Relaxed structures: CsRbCd2F6

A uniaxial stress strained CsRbCd2F6 along [111]. Positive strain is tensile. The atoms and the rest of the lattice relaxed, so that the only stress is the imposed one.

CsRbCd2F6 (Fm-3m), relaxed in PW91 (SIESTA):
{"group": "Fm-3m", "cell": {"a": 9.041}, "sites": [["Cd", "8c", 0.25, 0.25, 0.25], ["Cs", "4b", 0, 0, 0.5], ["F", "24d", 0, 0.25, 0.25], ["Rb", "4a", 0, 0, 0]]}

CsRbCd2F6 (Fm-3m), -2% uniaxial strain along [111], relaxed in PBE (VASP):
{"group": "R-3m", "cell": {"a": 6.455, "c": 15.388}, "sites": [["Cd", "6c", 0, 0, 0.25], ["Cs", "3b", 0, 0, 0.5], ["F", "9d", 0, 0.5, 0.5], ["F", "9e", 0, 0.5, 0], ["Rb", "3a", 0, 0, 0]]}

CsRbCd2F6 (Fm-3m), -2% uniaxial strain along [111], relaxed in PW91 (SIESTA):
{"group": "R-3m", "cell": {"a": 6.444, "c": 15.346}, "sites": [["Cd", "6c", 0, 0, 0.25], ["Cs", "3b", 0, 0, 0.5], ["F", "9d", 0, 0.5, 0.5], ["F", "9e", 0, 0.5, 0], ["Rb", "3a", 0, 0, 0]]}

CsRbCd2F6 (Fm-3m), -1% uniaxial strain along [111], relaxed in PBE (VASP):
{"group": "R-3m", "cell": {"a": 6.433, "c": 15.545}, "sites": [["Cd", "6c", 0, 0, 0.25], ["Cs", "3b", 0, 0, 0.5], ["F", "9d", 0, 0.5, 0.5], ["F", "9e", 0, 0.5, 0], ["Rb", "3a", 0, 0, 0]]}

CsRbCd2F6 (Fm-3m), -1% uniaxial strain along [111], relaxed in PW91 (SIESTA):
{"group": "R-3m", "cell": {"a": 6.418, "c": 15.503}, "sites": [["Cd", "6c", 0, 0, 0.25], ["Cs", "3b", 0, 0, 0.5], ["F", "9d", 0, 0.5, 0.5], ["F", "9e", 0, 0.5, 0], ["Rb", "3a", 0, 0, 0]]}

CsRbCd2F6 (Fm-3m), +1% uniaxial strain along [111], relaxed in PBE (VASP):
{"group": "R-3m", "cell": {"a": 6.388, "c": 15.859}, "sites": [["Cd", "6c", 0, 0, 0.25], ["Cs", "3b", 0, 0, 0.5], ["F", "9d", 0, 0.5, 0.5], ["F", "9e", 0, 0.5, 0], ["Rb", "3a", 0, 0, 0]]}

CsRbCd2F6 (Fm-3m), +1% uniaxial strain along [111], relaxed in PW91 (SIESTA):
{"group": "R-3m", "cell": {"a": 6.374, "c": 15.816}, "sites": [["Cd", "6c", 0, 0, 0.25], ["Cs", "3b", 0, 0, 0.5], ["F", "9d", 0, 0.5, 0.5], ["F", "9e", 0, 0.5, 0], ["Rb", "3a", 0, 0, 0]]}

CsRbCd2F6 (Fm-3m), +2% uniaxial strain along [111], relaxed in PBE (VASP):
{"group": "R-3m", "cell": {"a": 6.367, "c": 16.016}, "sites": [["Cd", "6c", 0, 0, 0.25], ["Cs", "3b", 0, 0, 0.5], ["F", "9d", 0, 0.5, 0.5], ["F", "9e", 0, 0.5, 0], ["Rb", "3a", 0, 0, 0]]}

CsRbCd2F6 (Fm-3m), +2% uniaxial strain along [111], relaxed in PW91 (SIESTA):
{"group": "R-3m", "cell": {"a": 6.356, "c": 15.972}, "sites": [["Cd", "6c", 0, 0, 0.25], ["Cs", "3b", 0, 0, 0.5], ["F", "9d", 0, 0.5, 0.5], ["F", "9e", 0, 0.5, 0], ["Rb", "3a", 0, 0, 0]]}

CsRbCd2F6 (Fm-3m), +2% uniaxial strain along [111], other dimensions held, relaxed in PBE (VASP):
{"group": "R-3m", "cell": {"a": 6.41, "c": 16.016}, "sites": [["Cd", "6c", 0, 0, 0.25], ["Cs", "3b", 0, 0, 0.5], ["F", "9d", 0, 0.5, 0.5], ["F", "9e", 0, 0.5, 0], ["Rb", "3a", 0, 0, 0]]}

CsRbCd2F6 (Fm-3m), +2% uniaxial strain along [111], other dimensions held, relaxed in PW91 (SIESTA):
{"group": "R-3m", "cell": {"a": 6.393, "c": 15.972}, "sites": [["Cd", "6c", 0, 0, 0.25], ["Cs", "3b", 0, 0, 0.5], ["F", "9d", 0, 0.5, 0.5], ["F", "9e", 0, 0.5, 0], ["Rb", "3a", 0, 0, 0]]}
